Relaxed structures from a DFT study of Mg on Hf's site in HfSiO4 (I41/amd)

They can include metastable forms and reference structures, such as a clean host or a free molecule. Learned potentials proposed many of the starting structures, and made any amorphous part.

A periodic cell (Hf41MgO168Si42), relaxed in r2SCAN:
252
Lattice="-13.1625 0 5.9708 -6.5812 -13.1625 0 3.2906 3.2906 14.927" pbc="T T T"
Si -3.287 -4.945 0.757
O -6.585 -10.327 1.13
O -6.589 -12.763 1.188
O -9.885 -12.732 1.831
O -3.286 -3.72 1.828
O -3.333 -6.153 1.855
Si -6.588 -11.504 2.228
Si -6.594 -4.965 2.212
Hf -3.292 -1.639 2.238
O -5.314 -8.222 2.664
O -1.221 -1.653 2.651
O -5.367 -1.636 2.657
O -7.845 -8.227 2.769
O -11.963 -11.503 3.332
O -7.801 -11.508 3.326
O -7.8 -4.946 3.314
O -5.378 -4.947 3.308
Hf -9.875 -11.507 3.733
Si -6.553 -8.224 3.728
Hf -9.872 -4.94 3.73
Hf -3.306 -4.918 3.732
Si -6.584 -1.646 3.735
O -9.873 -2.861 4.146
O -3.3 -2.856 4.143
O -3.297 -0.423 4.145
O -9.909 -9.45 4.162
O -9.905 -6.999 4.161
O -3.251 -7.005 4.196
O -13.228 -9.426 4.839
O -6.538 -9.436 4.826
O -13.234 -7.026 4.83
O -6.541 -7.01 4.826
O -6.581 -2.862 4.814
O -6.591 -0.428 4.815
O -0.002 -0.429 4.807
Hf -13.178 -11.523 5.229
Hf -6.588 -11.506 5.217
Si -9.886 -8.224 5.222
Hf -13.167 -4.93 5.222
Hf -6.584 -4.942 5.216
Si -9.872 -1.644 5.226
Si -3.296 -1.638 5.222
O -17.67 -11.507 5.633
O -15.248 -11.482 5.648
O -11.105 -11.514 5.649
O -8.665 -11.515 5.64
O -11.096 -4.938 5.644
O -8.656 -4.936 5.636
O -4.505 -4.93 5.63
O -2.069 -4.925 5.636
O -11.113 -8.224 6.305
O -8.671 -8.224 6.304
O -4.496 -8.223 6.333
O -11.087 -1.649 6.307
O -8.656 -1.643 6.307
O -4.51 -1.638 6.304
O -2.078 -1.642 6.298
O -15.683 -8.21 6.365
Si -16.468 -11.489 6.728
Si -9.881 -11.514 6.719
Hf -13.144 -8.227 6.708
Hf -6.581 -8.222 6.713
Si -9.873 -4.935 6.716
Si -3.288 -4.934 6.709
Hf -13.165 -1.644 6.716
Hf -6.583 -1.648 6.722
O -13.189 -10.289 7.138
O -6.591 -10.292 7.132
O -13.182 -6.168 7.13
O -6.575 -6.148 7.137
O -13.168 -3.73 7.124
O -6.572 -3.718 7.137
O -6.589 0.435 7.13
O -0.001 0.439 7.121
O -16.508 -10.28 7.825
O -9.879 -10.297 7.798
O -9.874 -6.153 7.794
O -3.29 -6.149 7.795
O -9.868 -3.719 7.796
O -3.295 -3.716 7.788
O -9.874 0.445 7.797
O -3.297 0.433 7.804
Si -13.174 -11.514 8.213
Si -6.587 -11.511 8.206
Hf -9.86 -8.226 8.214
Hf -3.291 -8.233 8.231
Si -13.17 -4.943 8.206
Si -6.574 -4.934 8.218
Hf -9.873 -1.641 8.205
Hf -3.289 -1.641 8.208
Hf -16.449 -8.217 8.356
O -14.364 -8.228 8.592
O -11.943 -8.231 8.61
O -7.799 -8.213 8.623
O -5.369 -8.226 8.625
O -11.943 -1.652 8.621
O -5.361 -1.65 8.624
O -7.794 -1.639 8.628
O -1.217 -1.614 8.601
O -18.539 -11.522 9.299
O -14.389 -11.518 9.292
O -11.953 -11.511 9.289
O -14.388 -4.942 9.283
O -11.949 -4.943 9.279
O -7.792 -4.933 9.295
O -5.358 -4.934 9.307
O -1.223 1.644 9.287
O 1.213 1.652 9.285
Hf -16.472 -11.528 9.709
Si -13.154 -8.23 9.694
Si -6.583 -8.217 9.704
Hf -9.866 -4.935 9.696
Hf -3.28 -4.935 9.668
Si -13.163 -1.643 9.695
Si -6.575 -1.647 9.706
Si 0.002 -1.62 9.675
Hf -3.294 1.642 9.706
O -9.872 -9.445 10.115
O -9.871 -7.012 10.112
O -3.324 -7.017 10.131
O -9.866 -2.863 10.11
O -3.251 -2.865 10.103
O -9.869 -0.431 10.109
O -3.318 -0.436 10.136
O -16.412 -9.442 10.167
O -13.169 -9.445 10.773
O -6.604 -9.439 10.774
O -13.167 -7.013 10.767
O -6.57 -7 10.785
O -13.163 -2.861 10.77
O -6.577 -2.862 10.787
O -6.552 -0.435 10.792
O 0.006 -0.413 10.769
Si -3.302 -8.255 11.2
Si -16.435 -8.224 11.246
Si -9.867 -8.227 11.194
Hf -13.16 -4.932 11.176
Hf -6.579 -4.93 11.216
Si -3.276 -1.666 11.203
Si -9.865 -1.648 11.19
Hf -6.585 1.642 11.197
Hf 0 1.664 11.19
O -2.044 -5.038 11.504
O -17.669 -11.521 11.607
O -15.234 -11.533 11.612
O -11.083 -4.936 11.594
O -8.652 -4.936 11.603
O -4.509 1.645 11.613
O -2.077 1.642 11.61
O 2.073 1.647 11.604
O -4.473 -4.816 11.655
O -4.533 -8.311 12.251
O -15.219 -8.223 12.31
O -11.088 -8.229 12.268
O -8.655 -8.223 12.274
O -4.464 -1.755 12.324
O -11.083 -1.643 12.264
O -8.649 -1.644 12.27
O -2.055 -1.623 12.272
Si -3.213 -5.114 12.615
Hf -13.152 -8.229 12.69
Hf -6.575 -8.223 12.692
Si -9.87 -4.935 12.681
Hf -6.577 -1.656 12.696
Hf -13.16 -1.631 12.669
Hf 0.011 -1.604 12.658
Si -9.872 1.641 12.688
Si -3.291 1.651 12.69
O -13.162 -10.305 13.098
O -6.597 -10.297 13.098
O -13.146 -6.151 13.073
O -6.572 -6.145 13.098
O -13.146 -3.709 13.074
O -6.6 -3.722 13.107
O -6.57 0.424 13.102
O 0.005 0.443 13.098
O -3.365 -6.311 13.612
O -2.726 -3.86 13.719
O -16.451 -10.303 13.763
O -9.873 -10.298 13.771
O -9.877 -6.153 13.758
O -9.873 -3.717 13.757
O -9.872 0.427 13.768
O -3.292 0.433 13.776
Si -13.146 -4.929 14.14
Hf -9.869 -8.221 14.178
Hf -3.308 -8.236 14.215
Si -6.575 -4.937 14.199
Hf -9.869 -1.646 14.173
Hf -3.268 -1.595 14.233
Si -6.579 1.642 14.182
Si -0.005 1.656 14.182
O -14.374 -8.222 14.603
O -11.944 -8.233 14.584
O -7.811 -8.219 14.6
O -5.388 -8.25 14.59
O -11.942 -1.622 14.571
O -7.795 -1.645 14.591
O -5.366 -1.639 14.588
O -1.198 -1.629 14.587
O -1.773 -4.532 14.67
O -14.368 -4.93 15.206
O -11.936 -4.935 15.228
O -7.82 -4.946 15.254
O -5.39 -4.909 15.281
O -7.798 1.643 15.258
O -5.362 1.647 15.261
O -1.222 1.649 15.261
O 1.21 1.647 15.262
Si -13.153 -8.234 15.673
Si -6.593 -8.224 15.678
Hf -9.854 -4.938 15.669
Si -6.58 -1.645 15.675
Hf -9.873 1.641 15.669
Hf -3.293 1.664 15.686
Mg -3.494 -4.999 15.902
O -3.332 -2.829 16.008
O -16.449 -9.452 16.067
O -9.879 -9.435 16.096
O -9.882 -7.008 16.085
O -9.878 -2.864 16.081
O -9.866 -0.432 16.083
O -3.283 -0.407 16.095
O -13.137 -7.012 16.741
O -13.164 -2.849 16.697
O -13.149 -9.449 16.752
O -6.595 -7.013 16.762
O -6.6 -2.852 16.763
O -6.58 -0.425 16.75
Hf -13.14 -4.929 17.08
Si -9.884 -8.216 17.173
Hf -6.552 -4.931 17.162
Si -9.868 -1.648 17.16
Hf -6.584 1.645 17.168
O -11.095 -4.955 17.56
O -8.662 -4.933 17.596
O -8.658 1.642 17.578
O -4.51 1.649 17.582
O -15.231 -8.279 18.223
O -11.087 -1.636 18.236
O -11.101 -8.215 18.255
O -8.661 -1.657 18.251
Hf -13.185 -8.228 18.66
Si -9.894 -4.939 18.654
Si -9.875 1.643 18.659
O -13.123 -3.676 18.949
O -13.267 -6.128 19.04
O -6.579 2.865 19.076
O -9.879 0.419 19.732
O -9.872 2.844 19.753
Si -13.346 -4.848 20.011
O -11.944 -1.664 20.57

A periodic cell (Hf41MgO168Si42, charge +1, atomic moments summing to 0.9 μB), relaxed in r2SCAN:
252
Lattice="-13.1625 0 5.9708 -6.5812 -13.1625 0 3.2906 3.2906 14.927" pbc="T T T"
O -4.5 -8.254 0.355
Si -3.321 -4.929 0.745
O -6.581 -10.48 1.149
O -6.577 -12.852 1.185
O -9.861 -12.733 1.813
O -3.267 -6.148 1.813
O -3.332 -3.709 1.82
Hf -3.267 -1.63 2.222
Si -6.58 -11.632 2.256
O -5.357 -1.471 2.569
O -7.831 -8.242 2.726
O -5.337 -8.239 2.723
Si -6.581 -4.239 2.73
O -1.219 -1.683 2.657
O -7.797 -11.586 3.335
O -11.959 -11.54 3.323
O -7.83 -5.085 3.276
O -5.336 -5.089 3.276
Si -6.578 -1.55 3.623
Hf -9.864 -11.515 3.728
Si -6.582 -8.262 3.734
Hf -9.884 -4.956 3.728
Hf -3.281 -4.956 3.725
O -6.581 -3.132 4.1
O -9.82 -2.862 4.126
O -3.345 -2.866 4.13
O -3.305 -0.434 4.146
O -9.893 -9.457 4.159
O -9.89 -7.004 4.159
O -3.277 -7.003 4.157
O -6.582 -9.478 4.829
O -13.153 -9.445 4.796
O -13.154 -7.003 4.813
O -0.004 -0.456 4.815
O -6.586 -7.071 4.873
O -6.58 -0.569 4.884
Hf -13.163 -11.489 5.217
Hf -6.586 -11.536 5.225
Si -9.88 -8.232 5.224
Hf -13.17 -4.941 5.229
Si -9.837 -1.657 5.221
Si -3.323 -1.655 5.218
Hf -6.583 -5.109 5.294
O -17.654 -11.543 5.626
O -15.223 -11.522 5.641
O -11.105 -11.526 5.636
O -8.663 -11.516 5.638
O -11.088 -4.919 5.633
O -8.645 -4.935 5.643
O -4.524 -4.937 5.647
O -2.082 -4.919 5.636
O -15.219 -8.227 6.279
O -11.094 -8.223 6.311
O -8.662 -8.229 6.309
O -4.509 -8.225 6.312
O -11.056 -1.667 6.301
O -8.604 -1.691 6.291
O -4.553 -1.688 6.295
O -2.105 -1.653 6.303
Si -16.449 -11.528 6.717
Si -9.882 -11.513 6.708
Hf -6.586 -8.279 6.735
Hf -13.175 -8.213 6.723
Si -9.874 -4.926 6.714
Si -3.294 -4.924 6.716
Hf -13.151 -1.686 6.697
Hf -6.582 -1.56 6.845
O -6.58 -3.693 7.047
O -13.164 -10.286 7.116
O -6.582 -10.318 7.14
O -13.169 -6.148 7.127
O -13.168 -3.738 7.12
O -0.005 0.415 7.133
O -6.582 -6.143 7.162
O -6.586 0.463 7.151
O -16.456 -10.319 7.803
O -9.879 -10.299 7.795
O -9.871 -6.141 7.792
O -3.295 -6.134 7.803
O -9.87 -3.713 7.798
O -3.292 -3.709 7.802
O -9.854 0.409 7.786
O -3.31 0.428 7.779
Si -13.169 -11.471 8.222
Hf -16.502 -8.228 8.193
Hf -9.882 -8.213 8.199
Hf -3.293 -8.217 8.205
Si -13.164 -4.941 8.213
Si -6.58 -4.879 8.198
Hf -9.886 -1.646 8.22
Hf -3.276 -1.633 8.2
Si -0.002 1.628 8.213
O -14.389 -8.222 8.614
O -11.953 -8.21 8.628
O -7.801 -8.227 8.621
O -5.367 -8.226 8.624
O -11.94 -1.683 8.628
O -1.219 -1.643 8.622
O -7.791 -1.63 8.652
O -5.365 -1.62 8.653
O -18.527 -11.59 9.307
O -14.383 -11.497 9.296
O -11.95 -11.49 9.29
O -14.38 -4.927 9.289
O -11.946 -4.933 9.288
O -7.794 -4.87 9.276
O -5.366 -4.868 9.278
O -1.22 1.641 9.287
O 1.215 1.645 9.292
Hf -16.463 -11.506 9.706
Hf -9.875 -11.484 9.679
Si -13.181 -8.211 9.697
Si -6.585 -8.211 9.701
Hf -9.878 -4.919 9.693
Hf -3.288 -4.92 9.683
Si -13.163 -1.668 9.702
Si -6.58 -1.625 9.743
Si 0.002 -1.638 9.7
O -16.445 -9.452 10.131
O -9.874 -9.416 10.113
O -9.864 -6.982 10.105
O -3.297 -6.988 10.125
O -9.868 -2.849 10.12
O -3.288 -2.84 10.131
O -9.87 -0.424 10.116
O -3.286 -0.397 10.087
O -13.171 -9.423 10.784
O -6.584 -9.425 10.782
O -13.177 -6.995 10.782
O -6.58 -6.981 10.764
O -13.164 -2.874 10.79
O -6.567 -2.839 10.816
O -6.589 -0.403 10.799
O 0.007 -0.419 10.776
Hf -13.176 -11.486 11.197
Si -16.456 -8.227 11.195
Si -9.873 -8.192 11.187
Si -3.294 -8.218 11.197
Hf -13.166 -4.933 11.203
Hf -6.598 -4.922 11.204
Si -9.874 -1.632 11.201
Si -3.29 -1.596 11.171
Hf 0.005 1.662 11.188
O -17.674 -11.519 11.618
O -15.238 -11.513 11.615
O -11.089 -4.911 11.605
O -8.654 -4.904 11.605
O -4.51 -4.932 11.614
O -2.071 -4.932 11.625
O -4.512 1.692 11.598
O -2.073 1.692 11.595
O 2.077 1.652 11.601
O -15.242 -8.216 12.283
O -11.091 -8.182 12.264
O -8.655 -8.183 12.266
O -4.513 -8.216 12.27
O -11.087 -1.634 12.281
O -8.652 -1.629 12.279
O -4.499 -1.537 12.267
O -2.084 -1.545 12.268
Si -3.291 1.759 12.65
Si -16.457 -11.507 12.69
Hf -13.17 -8.205 12.684
Hf -6.577 -8.209 12.688
Si -3.294 -5.086 12.654
Si -9.874 -4.892 12.682
Hf -13.164 -1.649 12.678
Hf -6.595 -1.624 12.7
Hf 0.013 -1.634 12.677
O -13.173 -10.28 13.095
O -6.573 -10.292 13.088
O -13.165 -6.136 13.107
O -6.583 -6.129 13.088
O -13.166 -3.71 13.109
O -6.542 -3.699 13.116
O -6.574 0.447 13.106
O -0.004 0.437 13.086
O -3.315 -3.559 13.574
O -9.873 -10.21 13.743
O -16.454 -10.292 13.772
O -3.294 -6.17 13.787
O -9.879 -6.104 13.763
O -9.869 -3.68 13.762
O -9.867 0.442 13.774
O -3.292 0.561 13.768
Hf -3.287 -1.398 14.1
Hf -3.291 -8.249 14.211
Hf -9.874 -8.141 14.166
Si -13.161 -4.922 14.191
Si -6.563 -4.928 14.197
Hf -9.868 -1.621 14.188
Si -6.586 1.668 14.175
Si 0.007 1.654 14.165
O -14.383 -8.206 14.595
O -11.95 -8.199 14.589
O -7.802 -8.196 14.589
O -5.375 -8.24 14.58
O -11.943 -1.642 14.595
O -7.758 -1.617 14.587
O -5.301 -1.625 14.619
O -1.274 -1.621 14.609
O -3.262 -3.493 14.947
O -7.816 -4.922 15.235
O -5.357 1.678 15.233
O -1.222 1.666 15.225
O -5.374 -4.959 15.288
O -14.38 -4.921 15.271
O -11.944 -4.914 15.269
O 1.217 1.631 15.252
O -7.794 1.663 15.262
Hf -3.287 1.796 15.629
Si -13.165 -8.205 15.671
Si -6.581 -8.218 15.668
Hf -9.854 -4.894 15.68
Si -6.547 -1.631 15.68
Hf -9.874 1.662 15.668
Mg -3.309 -5.311 15.855
O -9.875 -9.357 16.043
O -16.452 -9.429 16.083
O -9.881 -6.954 16.099
O -9.864 -2.832 16.082
O -9.865 -0.41 16.089
O -3.291 -0.383 16.154
O -6.609 -2.848 16.748
O -6.541 -0.407 16.748
O -13.176 -9.423 16.75
O -13.156 -6.993 16.754
O -6.59 -7.017 16.763
O -13.175 -2.847 16.762
Si -9.876 -8.177 17.164
Hf -13.138 -4.929 17.177
Hf -6.536 -4.931 17.151
Si -9.869 -1.624 17.167
Hf -6.595 1.671 17.154
O -4.51 1.824 17.499
O -11.085 -4.901 17.59
O -8.647 -4.917 17.571
O -8.652 1.651 17.576
O -15.236 -8.217 18.242
O -11.091 -1.641 18.242
O -8.658 -1.627 18.248
O -11.084 -8.238 18.252
Hf -13.175 -8.222 18.663
Si -9.854 -4.923 18.655
Si -9.87 1.644 18.652
O -13.154 -6.144 19.066
O -13.202 -3.707 19.083
O -6.566 2.858 19.074
O -9.871 0.419 19.723
O -9.866 2.849 19.736
Si -13.177 -4.936 20.165
O -11.983 -1.629 20.549

A periodic cell (Hf15MgO64Si16, charge +1, net moment 1 μB), relaxed in HSE06:
96
Lattice="6.5812 -6.5812 5.9708 6.5812 6.5812 5.9708 -6.5812 -6.5812 5.9708" pbc="T T T"
O -1.221 -1.503 2.603
O 1.221 -1.502 2.603
Si 0 -1.576 3.644
Hf 3.277 1.642 3.74
O 0 -3.153 4.111
O 3.244 -2.859 4.139
O 3.32 -0.44 4.171
O 0 -0.586 4.891
Hf 0 -5.097 5.295
Si 3.274 -1.665 5.252
O -4.487 -4.943 5.652
O -2.059 -4.939 5.665
O 2.06 -4.941 5.665
O 4.488 -4.943 5.652
O 2.108 1.646 5.652
O 4.57 1.635 5.672
O 2.008 -1.706 6.277
O 4.46 -1.664 6.337
Si -3.284 -4.935 6.733
Si 3.285 -4.936 6.733
Si 3.325 1.64 6.73
Hf 6.581 5.038 6.694
Hf 0.001 -1.561 6.844
Mg 6.564 -1.971 6.931
O 0.002 -3.692 7.03
O 6.582 -6.162 7.139
O -0.001 -6.138 7.196
O 6.583 -3.827 7.176
O 6.582 2.875 7.212
O -3.258 -6.148 7.812
O 3.259 -6.149 7.812
O -3.305 -3.738 7.822
O 3.303 -3.739 7.822
O 3.253 0.429 7.798
O 3.343 2.859 7.797
Hf -3.298 -8.227 8.217
Hf 3.296 -8.227 8.217
Si 0 -4.847 8.182
Hf 3.352 -1.649 8.199
Si 6.582 -4.991 8.253
O -1.215 -8.24 8.653
O 1.214 -8.236 8.658
O -1.217 -1.589 8.651
O 1.215 -1.589 8.651
O 5.344 -1.646 8.704
O 7.815 -1.643 8.702
Si 6.582 2.33 8.715
O 5.381 -5.019 9.341
O 7.782 -5.02 9.341
O -1.201 -4.799 9.273
O 1.201 -4.805 9.275
O 5.342 1.483 9.259
O 7.821 1.483 9.26
Si -0.003 -8.377 9.675
Hf 3.305 -4.939 9.711
Si 6.581 -1.672 9.714
Si -0.001 -1.52 9.704
Hf 3.278 1.627 9.714
Hf 9.885 1.627 9.714
O 3.338 -9.44 10.108
O 3.264 -7.021 10.141
O 3.284 -2.875 10.141
O 9.877 -2.876 10.142
O 3.292 -0.435 10.138
O 9.869 -0.436 10.138
O -0.018 -6.837 10.601
O -0.002 -9.402 10.847
O 6.582 -2.894 10.8
O -0.001 -2.723 10.8
O -0.001 -0.343 10.79
O 6.58 -0.495 10.856
Hf 0 -4.661 11.114
Si 3.31 -8.247 11.222
Hf 6.582 -4.939 11.226
Si 3.298 -1.654 11.2
Si 9.864 -1.653 11.2
Hf 0.001 -11.455 11.259
O 2.016 -4.943 11.639
O 4.476 -4.935 11.624
O 0.017 -6.784 11.907
O 4.576 -8.289 12.247
O 2.123 -8.245 12.305
O 4.503 -1.653 12.294
O 8.658 -1.652 12.295
O 2.077 -1.646 12.266
O 11.085 -1.646 12.266
Si 3.259 -4.941 12.7
Hf 6.581 -1.675 12.69
O 6.582 -6.102 13.131
O 6.583 -3.707 13.118
O 3.328 -6.152 13.767
O 3.238 -3.722 13.769
Hf 3.225 -8.23 14.168
Si 6.582 -4.895 14.216
O 5.368 -4.877 15.275
O 7.795 -4.876 15.276

A periodic cell (Hf15MgO64Si16), relaxed in HSE06:
96
Lattice="6.5812 -6.5812 5.9708 6.5812 6.5812 5.9708 -6.5812 -6.5812 5.9708" pbc="T T T"
O -1.201 -1.68 2.656
O 1.225 -1.653 2.697
Si -0.011 -1.658 3.748
Hf 3.288 1.627 3.749
O 3.311 -2.844 4.145
O 3.278 -0.432 4.16
O -0.059 -2.853 4.848
O -0.065 -0.455 4.835
Hf -0.006 -4.951 5.217
Si 3.301 -1.644 5.246
O -4.495 -4.915 5.649
O 2.066 -4.882 5.634
O 4.489 -4.933 5.629
O 4.509 1.632 5.638
O -2.079 -4.91 5.652
O 2.083 1.641 5.652
O 2.045 -1.659 6.286
O 4.48 -1.613 6.326
Si -3.29 -4.91 6.732
Si 3.284 -4.91 6.705
Hf 0.037 -1.659 6.721
Si 3.303 1.638 6.722
Hf 6.619 4.944 6.739
Mg 6.381 -1.714 6.951
O 0.04 -6.151 7.123
O 6.594 -3.744 7.11
O 6.541 0.45 7.067
O 6.597 2.866 7.141
O 6.585 -6.174 7.169
O -0.049 -3.727 7.167
O -3.277 -6.133 7.803
O 3.284 -6.136 7.753
O -3.31 -3.71 7.832
O 3.292 -3.709 7.798
O 3.281 0.436 7.808
O 3.325 2.857 7.786
Hf -3.272 -8.212 8.24
Hf 3.33 -8.219 8.155
Si 0.012 -4.959 8.224
Si 6.593 -4.916 8.204
Hf 3.345 -1.628 8.215
Si 6.568 1.607 8.188
O 1.25 -8.34 8.536
O 1.235 -1.653 8.617
O 7.861 -1.66 8.635
O -1.179 -1.644 8.613
O -1.171 -8.097 8.683
O 5.344 -1.654 8.742
O -1.172 -5.051 9.339
O 7.796 -4.953 9.305
O 1.23 -4.924 9.29
O 5.382 -4.913 9.295
O 5.363 1.634 9.289
O 7.779 1.641 9.281
Si 0.082 -8.407 9.638
Hf 3.31 -4.886 9.681
Si 6.632 -1.655 9.694
Si 0.036 -1.649 9.704
Hf 3.276 1.646 9.705
Hf 9.869 1.667 9.705
O 3.34 -6.968 10.009
O 3.19 -9.411 10.097
O 3.29 -2.843 10.147
O 3.287 -0.414 10.149
O 9.95 -2.864 10.158
O 9.917 -0.425 10.154
O -0.083 -9.595 10.632
O 0.592 -7.174 10.752
O 0.019 -2.868 10.782
O 6.64 -2.859 10.797
O 0.028 -0.455 10.795
O 6.638 -0.442 10.784
Si 3.107 -8.136 11.065
Hf -0.009 -11.523 11.228
Hf 0.028 -4.896 11.249
Hf 6.581 -4.937 11.198
Si 3.313 -1.629 11.217
Si 9.921 -1.642 11.217
O 4.508 -4.954 11.622
O 2.099 -4.917 11.612
O 1.509 -7.825 11.665
O 4.06 -8.213 12.337
O 2.108 -1.639 12.307
O 4.53 -1.636 12.294
O 8.697 -1.645 12.257
O 11.127 -1.641 12.285
Si 3.299 -4.939 12.703
Hf 6.613 -1.65 12.661
O 6.577 -6.173 13.089
O 6.546 -3.738 13.122
O 3.231 -6.149 13.784
O 3.319 -3.716 13.774
Si 6.569 -4.971 14.185
Hf 3.316 -8.213 14.321
O 5.342 -5.032 15.232
O 7.796 -4.984 15.24

A periodic cell (Hf15MgO64Si16, charge -2), relaxed in HSE06:
96
Lattice="6.5812 -6.5812 5.9708 6.5812 6.5812 5.9708 -6.5812 -6.5812 5.9708" pbc="T T T"
O -1.217 -1.647 2.661
O 1.217 -1.646 2.662
Si 0 -1.646 3.731
Hf 3.293 1.648 3.728
O 3.3 -2.857 4.146
O 3.3 -0.435 4.145
O 0 -2.862 4.8
O 0 -0.43 4.8
Hf -0.001 -4.945 5.218
Si 3.316 -1.646 5.241
O -4.492 -4.944 5.635
O -2.073 -4.934 5.645
O 2.075 -4.934 5.644
O 4.492 -4.944 5.634
O 2.075 1.642 5.643
O 4.493 1.651 5.633
O 2.06 -1.646 6.276
O 4.491 -1.645 6.329
Si -3.29 -4.937 6.717
Si 3.291 -4.937 6.716
Hf 0 -1.645 6.726
Mg 6.582 -1.643 6.715
Si 3.291 1.644 6.715
Hf 6.584 4.937 6.706
O 0.001 -6.144 7.139
O 0.001 -3.726 7.125
O 6.581 -3.736 7.104
O 6.581 0.444 7.105
O 6.581 -6.168 7.157
O 6.581 2.877 7.157
O -3.293 -6.154 7.788
O 3.293 -6.153 7.789
O -3.283 -3.735 7.798
O 3.284 -3.735 7.799
O 3.285 0.444 7.798
O 3.294 2.86 7.788
Hf -3.283 -8.228 8.215
Hf 3.282 -8.227 8.218
Si 0 -4.929 8.214
Si 6.582 -4.911 8.192
Hf 3.354 -1.646 8.184
Si 6.582 1.62 8.192
O -1.214 -8.226 8.593
O 1.214 -8.226 8.593
O -1.217 -1.647 8.623
O 1.217 -1.647 8.622
O 5.312 -1.646 8.745
O 7.849 -1.646 8.743
O -1.222 -4.913 9.273
O 1.222 -4.912 9.271
O 5.37 -4.927 9.287
O 7.792 -4.927 9.288
O 5.371 1.636 9.287
O 7.792 1.636 9.288
Si 0 -8.228 9.694
Hf 3.288 -4.933 9.704
Si 0 -1.646 9.702
Si 6.581 -1.646 9.709
Hf 3.286 1.64 9.705
Hf 9.877 1.641 9.699
O 3.282 -9.439 10.116
O 3.283 -7.016 10.116
O 3.265 -2.869 10.132
O 9.898 -2.869 10.132
O 3.266 -0.423 10.132
O 9.898 -0.424 10.132
O -0.001 -9.498 10.657
O 0 -6.962 10.663
O -0.001 -2.864 10.78
O 6.582 -2.859 10.811
O -0.001 -0.429 10.781
O 6.582 -0.433 10.811
Hf 0.001 -11.455 11.22
Si 3.267 -8.228 11.211
Hf 0.003 -5.002 11.222
Hf 6.58 -4.929 11.187
Si 3.282 -1.646 11.188
Si 9.881 -1.646 11.189
O 2.089 -4.93 11.606
O 4.507 -4.94 11.616
O 4.523 -8.228 12.246
O 2.09 -8.228 12.298
O 2.081 -1.646 12.28
O 4.497 -1.646 12.263
O 8.667 -1.646 12.264
O 11.082 -1.646 12.28
Si 3.291 -4.937 12.688
Hf 6.581 -1.647 12.688
O 6.582 -6.147 13.094
O 6.582 -3.731 13.111
O 3.297 -6.14 13.769
O 3.288 -3.72 13.759
Hf 3.225 -8.228 14.151
Si 6.581 -4.945 14.186
O 5.358 -4.964 15.242
O 7.805 -4.963 15.242

A periodic cell (Hf15MgO64Si16, charge +2), relaxed in HSE06:
96
Lattice="6.5812 -6.5812 5.9708 6.5812 6.5812 5.9708 -6.5812 -6.5812 5.9708" pbc="T T T"
O -1.205 -1.681 2.653
O 1.206 -1.68 2.654
Si 0 -1.637 3.737
Hf 3.266 1.661 3.741
O 3.304 -2.853 4.154
O 3.341 -0.425 4.157
O 0 -2.978 4.636
O 0 -0.48 4.851
Si 3.306 -1.64 5.231
Hf 0 -4.999 5.328
O 2.117 1.653 5.65
O -4.504 -4.95 5.65
O -2.078 -4.935 5.669
O 2.078 -4.935 5.669
O 4.503 -4.949 5.65
O 4.578 1.628 5.672
O 2.081 -1.663 6.291
O 4.529 -1.607 6.311
Si -3.299 -4.929 6.735
Si 3.299 -4.929 6.734
Hf 0 -1.613 6.748
Si 3.33 1.649 6.728
Hf 6.581 5.007 6.707
Mg 6.583 -2.022 6.962
O 0.001 -3.7 7.101
O 6.581 2.805 7.112
O 6.581 -6.219 7.19
O -0.001 -6.15 7.188
O 6.582 -3.873 7.157
O -3.292 -6.137 7.819
O 3.293 -6.137 7.819
O -3.332 -3.711 7.805
O 3.33 -3.711 7.805
O 3.295 0.444 7.807
O 3.328 2.867 7.797
Hf -3.298 -8.226 8.206
Hf 3.298 -8.226 8.207
Si 0 -4.889 8.194
Hf 3.336 -1.623 8.23
Si 6.581 -5.01 8.264
O -1.219 -8.267 8.625
O 1.219 -8.266 8.626
O -1.215 -1.595 8.615
O 1.215 -1.595 8.615
Si 6.581 2.215 8.561
O 5.344 -1.624 8.697
O 7.819 -1.624 8.697
O 5.375 -4.996 9.341
O 7.787 -4.996 9.342
O -1.205 -4.842 9.277
O 1.205 -4.844 9.278
O 5.337 1.628 9.292
O 7.825 1.629 9.292
Si 0 -8.453 9.624
Hf 3.315 -4.921 9.712
Si 6.581 -1.631 9.714
Si 0 -1.531 9.67
Hf 3.243 1.646 9.724
Hf 9.919 1.645 9.725
O 3.277 -9.434 10.125
O 3.243 -7.006 10.127
O 3.261 -2.858 10.14
O 9.901 -2.858 10.14
O 3.275 -0.423 10.136
O 9.888 -0.423 10.136
O -0.004 -6.902 10.552
O 0 -9.446 10.821
O 6.581 -2.855 10.798
O 0 -2.742 10.768
O 0 -0.372 10.788
O 6.581 -0.433 10.824
Hf 0 -4.679 11.076
Hf 0 -11.493 11.245
Si 3.275 -8.221 11.202
Hf 6.581 -4.922 11.226
Si 3.285 -1.638 11.205
Si 9.877 -1.638 11.205
O 2.002 -4.955 11.642
O 4.464 -4.928 11.62
O -0.004 -6.929 11.837
O 2.053 -8.187 12.282
O 4.501 -8.245 12.262
O 2.067 -1.642 12.28
O 4.495 -1.634 12.286
O 8.668 -1.633 12.286
O 11.095 -1.642 12.28
Si 3.251 -4.933 12.699
Hf 6.581 -1.656 12.655
O 6.581 -6.131 13.107
O 6.582 -3.716 13.11
O 3.286 -6.137 13.778
O 3.253 -3.715 13.768
Hf 3.245 -8.204 14.201
Si 6.581 -4.925 14.189
O 5.372 -4.905 15.261
O 7.79 -4.906 15.261
